Ti4Zr4CN (C2/m)

This crystal was modelled from Hf2Zr2N (P-3m1) by replacing 50% of the N by C in an ordered pattern, then replacing Hf by Ti.

Method
The DFT code relaxed the cell in PBEsol, with the DFT code's soft PAW datasets, plane waves to 420 eV, Gaussian smearing of 0.1 eV. That geometry also served for the hybrid HSE06 and the hybrid HSE12s. A copy was also relaxed with the machine-learned potential PET-OMat-S.

Computing times, on virtual CPUs of a shared AMD EPYC server
Method | k-points | One run
PBEsol | 9×6×9 | 93 s on 1 CPU
HSE06 | 9×6×9 | 3.5 min on 12 CPUs
HSE12s | 9×6×9 | 3.7 min on 12 CPUs
PET-OMat-S | n/a | under 1 s on 1 CPU
One run is the wall time to compute the 10-atom cell from scratch, at fixed geometry with those k-points, plus any analysis of its bands, orbitals and charges, which differs between methods.

The formation energy's elemental references include diamond-cubic C. HSE06 tends to make a metal's bands too wide and its moments too large, so a GGA is often nearer to measurement. HSE12s tends to make a metal's bands too wide and its moments too large, so a GGA is often nearer to measurement. HSE12s is a refit of the screened hybrid HSE06, with more exact exchange of half the range. The density of states is a broadened average over interpolated bands, and can be 20% or more from the value at the Fermi level itself.

Structure
The crystal is monoclinic, C2/m (No. 12), with a = 20.540 Å, b = 3.080 Å, c = 5.195 Å, β = 99.1°. Its sites are C 2a (0, 0, 0); N 2d (0, 1/2, 1/2); Zr 4i (0.3147, 0, 0.544), 4i (0.8150, 0, 0.044); Ti 4i (0.0552, 0, 0.370), 4i (0.4442, 0, 0.134).

Properties
Property | Method and value
Formation energy (eV/atom) | PBEsol gives −0.615, PET-OMat-S gives −0.564
Volume per atom (Å³) | PBEsol gives 16.23, PET-OMat-S gives 16.90
Bulk modulus (GPa) | PET-OMat-S gives 112
Density of states at E_F (states/eV per atom) | PBEsol gives 1.01, HSE06 gives 0.70, HSE12s gives 0.75
Highest phonon at Γ (cm⁻¹) | PBEsol gives 682, PET-OMat-S gives 659

It has no band gap in PBEsol, and the states at the Fermi level are mainly Zr d and Ti d. It has none in HSE06 or HSE12s either. r2SCAN in a DFT program has no result, as its relaxation didn't settle in 14 steps.

Stability
At 0 K, PBEsol finds no imaginary vibration at the zone centre.